Relaxed structures: RuPb2

Hydrostatic pressure was applied to RuPb2. The atoms and the lattice relaxed at each pressure.

RuPb2 (I4/mcm), relaxed in rev-vdW-DF2 (VASP):
{"group": "I4/mcm", "cell": {"a": 6.676, "c": 5.904}, "sites": [["Pb", "8h", 0.1655, 0.3345, 0.5], ["Ru", "4a", 0, 0, 0.25]]}

RuPb2 (I4/mcm), at 1.5 GPa, relaxed in r2SCAN (our DFT code):
{"group": "I4/mcm", "cell": {"a": 6.612, "c": 5.9}, "sites": [["Pb", "8h", 0.1659, 0.3341, 0.5], ["Ru", "4a", 0, 0, 0.25]]}

RuPb2 (I4/mcm), at 1.5 GPa, relaxed in PBEsol (our DFT code):
{"group": "I4/mcm", "cell": {"a": 6.581, "c": 5.819}, "sites": [["Pb", "8h", 0.1652, 0.3348, 0.5], ["Ru", "4a", 0, 0, 0.25]]}

RuPb2 (I4/mcm), at 1.5 GPa, relaxed in r2SCAN+SOC (our DFT code):
{"group": "I4/mcm", "cell": {"a": 6.593, "c": 5.91}, "sites": [["Pb", "8h", 0.1659, 0.3341, 0.5], ["Ru", "4a", 0, 0, 0.25]]}

RuPb2 (I4/mcm), at 1.5 GPa, relaxed in OFR2 (VASP):
{"group": "I4/mcm", "cell": {"a": 6.577, "c": 5.851}, "sites": [["Pb", "8h", 0.1651, 0.3349, 0.5], ["Ru", "4a", 0, 0, 0.25]]}

RuPb2 (I4/mcm), at 1.5 GPa, relaxed in HSE06 (our DFT code):
{"group": "I4/mcm", "cell": {"a": 6.551, "c": 5.896}, "sites": [["Pb", "8h", 0.1675, 0.3325, 0.5], ["Ru", "4a", 0, 0, 0.25]]}

RuPb2 (I4/mcm), at 3 GPa, relaxed in r2SCAN (our DFT code):
{"group": "I4/mcm", "cell": {"a": 6.584, "c": 5.873}, "sites": [["Pb", "8h", 0.1655, 0.3345, 0.5], ["Ru", "4a", 0, 0, 0.25]]}

RuPb2 (I4/mcm), at 3 GPa, relaxed in PBEsol (our DFT code):
{"group": "I4/mcm", "cell": {"a": 6.554, "c": 5.794}, "sites": [["Pb", "8h", 0.1648, 0.3352, 0.5], ["Ru", "4a", 0, 0, 0.25]]}

RuPb2 (I4/mcm), at 3 GPa, relaxed in r2SCAN+SOC (our DFT code):
{"group": "I4/mcm", "cell": {"a": 6.565, "c": 5.882}, "sites": [["Pb", "8h", 0.1654, 0.3346, 0.5], ["Ru", "4a", 0, 0, 0.25]]}

RuPb2 (I4/mcm), at 3 GPa, relaxed in OFR2 (VASP):
{"group": "I4/mcm", "cell": {"a": 6.551, "c": 5.825}, "sites": [["Pb", "8h", 0.1648, 0.3352, 0.5], ["Ru", "4a", 0, 0, 0.25]]}

RuPb2 (I4/mcm), at 3 GPa, relaxed in HSE06 (our DFT code):
{"group": "I4/mcm", "cell": {"a": 6.525, "c": 5.869}, "sites": [["Pb", "8h", 0.167, 0.333, 0.5], ["Ru", "4a", 0, 0, 0.25]]}

RuPb2 (I4/mcm), at 4.5 GPa, relaxed in r2SCAN (our DFT code):
{"group": "I4/mcm", "cell": {"a": 6.558, "c": 5.846}, "sites": [["Pb", "8h", 0.1652, 0.3348, 0.5], ["Ru", "4a", 0, 0, 0.25]]}

RuPb2 (I4/mcm), at 4.5 GPa, relaxed in PBEsol (our DFT code):
{"group": "I4/mcm", "cell": {"a": 6.529, "c": 5.771}, "sites": [["Pb", "8h", 0.1645, 0.3355, 0.5], ["Ru", "4a", 0, 0, 0.25]]}

RuPb2 (I4/mcm), at 4.5 GPa, relaxed in r2SCAN+SOC (our DFT code):
{"group": "I4/mcm", "cell": {"a": 6.539, "c": 5.855}, "sites": [["Pb", "8h", 0.1651, 0.3349, 0.5], ["Ru", "4a", 0, 0, 0.25]]}

RuPb2 (I4/mcm), at 4.5 GPa, relaxed in OFR2 (VASP):
{"group": "I4/mcm", "cell": {"a": 6.526, "c": 5.8}, "sites": [["Pb", "8h", 0.1644, 0.3356, 0.5], ["Ru", "4a", 0, 0, 0.25]]}

RuPb2 (I4/mcm), at 4.5 GPa, relaxed in HSE06 (our DFT code):
{"group": "I4/mcm", "cell": {"a": 6.5, "c": 5.843}, "sites": [["Pb", "8h", 0.1665, 0.3335, 0.5], ["Ru", "4a", 0, 0, 0.25]]}

RuPb2 (I4/mcm), at 6 GPa, relaxed in r2SCAN (our DFT code):
{"group": "I4/mcm", "cell": {"a": 6.533, "c": 5.822}, "sites": [["Pb", "8h", 0.1648, 0.3352, 0.5], ["Ru", "4a", 0, 0, 0.25]]}

RuPb2 (I4/mcm), at 6 GPa, relaxed in PBEsol (our DFT code):
{"group": "I4/mcm", "cell": {"a": 6.505, "c": 5.748}, "sites": [["Pb", "8h", 0.1642, 0.3358, 0.5], ["Ru", "4a", 0, 0, 0.25]]}

RuPb2 (I4/mcm), at 6 GPa, relaxed in rev-vdW-DF2 (VASP):
{"group": "I4/mcm", "cell": {"a": 6.561, "c": 5.794}, "sites": [["Pb", "8h", 0.164, 0.336, 0.5], ["Ru", "4a", 0, 0, 0.25]]}

RuPb2 (I4/mcm), at 6 GPa, relaxed in r2SCAN+SOC (our DFT code):
{"group": "I4/mcm", "cell": {"a": 6.515, "c": 5.831}, "sites": [["Pb", "8h", 0.1647, 0.3353, 0.5], ["Ru", "4a", 0, 0, 0.25]]}

RuPb2 (I4/mcm), at 6 GPa, relaxed in OFR2 (VASP):
{"group": "I4/mcm", "cell": {"a": 6.502, "c": 5.777}, "sites": [["Pb", "8h", 0.1641, 0.3359, 0.5], ["Ru", "4a", 0, 0, 0.25]]}

RuPb2 (I4/mcm), at 6 GPa, relaxed in HSE06 (our DFT code):
{"group": "I4/mcm", "cell": {"a": 6.477, "c": 5.819}, "sites": [["Pb", "8h", 0.1661, 0.3339, 0.5], ["Ru", "4a", 0, 0, 0.25]]}
